Relaxed structures: ZnTe

The amount of Fe in ZnTe was varied, by putting it in place of one Zn atom in cells of 36, 16 and 8 atoms. In each cell the atoms and the lattice relaxed.

ZnTe (P63mc), relaxed in SCAN+rVV10 (VASP):
{"group": "P6_3mc", "cell": {"a": 4.265, "c": 7.056}, "sites": [["Te", "2b", "1/3", "2/3", 0.1219], ["Zn", "2b", "1/3", "2/3", 0.4931]]}

Fe substituting for Zn in ZnTe (P63mc), 5.56% Fe, spin-polarized, relaxed in r2SCAN (our DFT code):
{"group": "R3m", "cell": {"a": 12.939, "c": 21.303}, "sites": [["Fe", "3a", 0, 0, 0.7794], ["Te", "3a", 0, 0, 0.2376], ["Te", "3a", 0, 0, 0.5709], ["Te", "3a", 0, 0, 0.9036], ["Te", "9b", 0.1107, 0.2215, 0.7375], ["Te", "9b", 0.111, 0.2221, 0.0709], ["Te", "9b", 0.111, 0.5555, 0.0709], ["Te", "18c", 0, 0.3335, 0.5708], ["Zn", "3a", 0, 0, 0.1132], ["Zn", "3a", 0, 0, 0.4465], ["Zn", "9b", 0.1107, 0.5554, 0.2796], ["Zn", "9b", 0.111, 0.222, 0.9465], ["Zn", "9b", 0.1111, 0.5555, 0.9464], ["Zn", "18c", 0.0002, 0.3335, 0.7796]]}

Fe substituting for Zn in ZnTe (P63mc), 5.56% Fe, spin-polarized, relaxed in PBEsol (our DFT code):
{"group": "R3m", "cell": {"a": 12.826, "c": 21.109}, "sites": [["Fe", "3a", 0, 0, 0.7794], ["Te", "3a", 0, 0, 0.2376], ["Te", "3a", 0, 0, 0.571], ["Te", "3a", 0, 0, 0.9019], ["Te", "9b", 0.1093, 0.2187, 0.7381], ["Te", "9b", 0.111, 0.2219, 0.0708], ["Te", "9b", 0.111, 0.5555, 0.0709], ["Te", "18c", 0, 0.3332, 0.9042], ["Zn", "3a", 0, 0, 0.1132], ["Zn", "3a", 0, 0, 0.4466], ["Zn", "9b", 0.1107, 0.2215, 0.9463], ["Zn", "9b", 0.1109, 0.5555, 0.28], ["Zn", "9b", 0.1111, 0.5556, 0.9464], ["Zn", "18c", 0.0003, 0.3339, 0.4462]]}

Fe substituting for Zn in ZnTe (P63mc), 5.56% Fe, spin-polarized, relaxed in r2SCAN+rVV10 (our DFT code):
{"group": "R3m", "cell": {"a": 12.865, "c": 21.196}, "sites": [["Fe", "3a", 0, 0, 0.7793], ["Te", "3a", 0, 0, 0.2376], ["Te", "3a", 0, 0, 0.5709], ["Te", "3a", 0, 0, 0.9035], ["Te", "9b", 0.1107, 0.2215, 0.7375], ["Te", "9b", 0.111, 0.2221, 0.0709], ["Te", "9b", 0.111, 0.5555, 0.0709], ["Te", "18c", 0, 0.3335, 0.5708], ["Zn", "3a", 0, 0, 0.1133], ["Zn", "3a", 0, 0, 0.4466], ["Zn", "9b", 0.1107, 0.5554, 0.2797], ["Zn", "9b", 0.111, 0.222, 0.9466], ["Zn", "9b", 0.1111, 0.5555, 0.9465], ["Zn", "18c", 0.0002, 0.3334, 0.7797]]}

Fe substituting for Zn in ZnTe (P63mc), 12.5% Fe, spin-polarized, relaxed in r2SCAN (our DFT code):
16
Lattice="-4.3064 0.011 7.1051 4.3064 0.011 7.1051 4.3064 7.4865 0.0115" pbc="T T T"
Te 0.001 2.506 2.7
Te 2.153 6.26 2.696
Zn 2.153 1.252 3.59
Zn 4.297 5 3.601
Te -2.153 1.25 6.256
Te 2.153 1.254 6.253
Te -0.004 4.991 6.251
Te 4.311 4.991 6.251
Zn 0.004 2.503 7.149
Zn 4.303 2.503 7.149
Fe 6.46 6.25 7.147
Zn 2.153 6.245 7.161
Te -0.001 2.517 9.805
Te 2.153 6.254 9.81
Zn 2.153 1.272 10.713
Zn 4.316 5.011 10.706

Fe substituting for Zn in ZnTe (P63mc), 12.5% Fe, spin-polarized, relaxed in PBEsol (our DFT code):
16
Lattice="-4.2686 0.0021 7.0354 4.2686 0.0021 7.0354 4.2686 7.3934 0.0023" pbc="T T T"
Te 2.134 6.163 2.623
Te 0 2.466 2.671
Zn 2.134 1.234 3.563
Zn 4.261 4.933 3.565
Te -2.134 1.233 6.185
Te 2.134 1.199 6.199
Te -0.026 4.949 6.198
Te 4.295 4.949 6.198
Zn 0.004 2.469 7.074
Zn 4.264 2.469 7.074
Zn 2.134 6.16 7.082
Fe 6.403 6.159 7.071
Te 0 2.468 9.706
Te 2.134 6.163 9.708
Zn 2.134 1.23 10.595
Zn 4.277 4.935 10.601

Fe substituting for Zn in ZnTe (P63mc), 12.5% Fe, spin-polarized, relaxed in r2SCAN+rVV10 (our DFT code):
16
Lattice="-4.2814 0.0111 7.0707 4.2814 0.0111 7.0707 4.2814 7.444 0.0117" pbc="T T T"
Te 0.001 2.492 2.686
Te 2.141 6.226 2.681
Zn 2.141 1.244 3.574
Zn 4.271 4.971 3.584
Te -2.141 1.243 6.225
Te 2.141 1.246 6.221
Te -0.004 4.963 6.22
Te 4.286 4.963 6.22
Zn 0.003 2.488 7.116
Zn 4.278 2.488 7.116
Zn 2.141 6.21 7.128
Fe 6.422 6.215 7.113
Te -0.001 2.503 9.757
Te 2.141 6.218 9.763
Zn 2.141 1.266 10.662
Zn 4.291 4.983 10.655

Fe substituting for Zn in ZnTe (P63mc), 25% Fe, spin-polarized, relaxed in r2SCAN (our DFT code):
8
Lattice="4.3161 0 0 -2.158 -3.7378 0 0 0 -14.2232" pbc="T T T"
Zn 2.158 -1.246 -14.181
Te 2.158 -1.246 -11.523
Zn 0 -2.492 -10.632
Te 0 -2.492 -7.975
Fe 2.158 -1.246 -7.063
Te 2.158 -1.246 -4.432
Zn 0 -2.492 -3.507
Te 0 -2.492 -0.85

Fe substituting for Zn in ZnTe (P63mc), 25% Fe, spin-polarized, relaxed in PBEsol (our DFT code):
8
Lattice="4.2395 0 0 -2.1197 -3.6715 0 0 0 -14.0912" pbc="T T T"
Zn 2.12 -1.224 -14.034
Te 2.12 -1.224 -11.407
Zn 0 -2.448 -10.492
Te 0 -2.448 -7.861
Fe 2.12 -1.224 -7.014
Te 2.12 -1.224 -4.455
Zn 0 -2.448 -3.485
Te 0 -2.448 -0.858

Fe substituting for Zn in ZnTe (P63mc), 25% Fe, spin-polarized, relaxed in LDA (GPAW):
8
Lattice="4.1756 0 0 -2.0878 -3.6161 0 0 0 -13.8794" pbc="T T T"
Zn 2.088 -1.205 -13.822
Te 2.088 -1.205 -11.236
Zn 0 -2.411 -10.331
Te 0 -2.411 -7.738
Fe 2.088 -1.205 -6.912
Te 2.088 -1.205 -4.391
Zn 0 -2.411 -3.433
Te 0 -2.411 -0.848

Fe substituting for Zn in ZnTe (P63mc), 25% Fe, spin-polarized, relaxed in r2SCAN+rVV10 (our DFT code):
8
Lattice="4.2873 0 0 -2.1437 -3.7129 0 0 0 -14.1586" pbc="T T T"
Zn 2.144 -1.238 -14.115
Te 2.144 -1.238 -11.472
Zn 0 -2.475 -10.58
Te 0 -2.475 -7.938
Fe 2.144 -1.238 -7.031
Te 2.144 -1.238 -4.416
Zn 0 -2.475 -3.49
Te 0 -2.475 -0.847

Fe substituting for Zn in ZnTe (P63mc), 25% Fe, spin-polarized, relaxed in SCAN+rVV10 (VASP):
8
Lattice="4.2726 0 0 -2.1363 -3.7002 0 0 0 -14.1022" pbc="T T T"
Zn 2.136 -1.233 -14.068
Te 2.136 -1.233 -11.425
Zn 0 -2.467 -10.524
Te 0 -2.467 -7.891
Fe 2.136 -1.233 -7.01
Te 2.136 -1.233 -4.411
Zn 0 -2.467 -3.477
Te 0 -2.467 -0.847
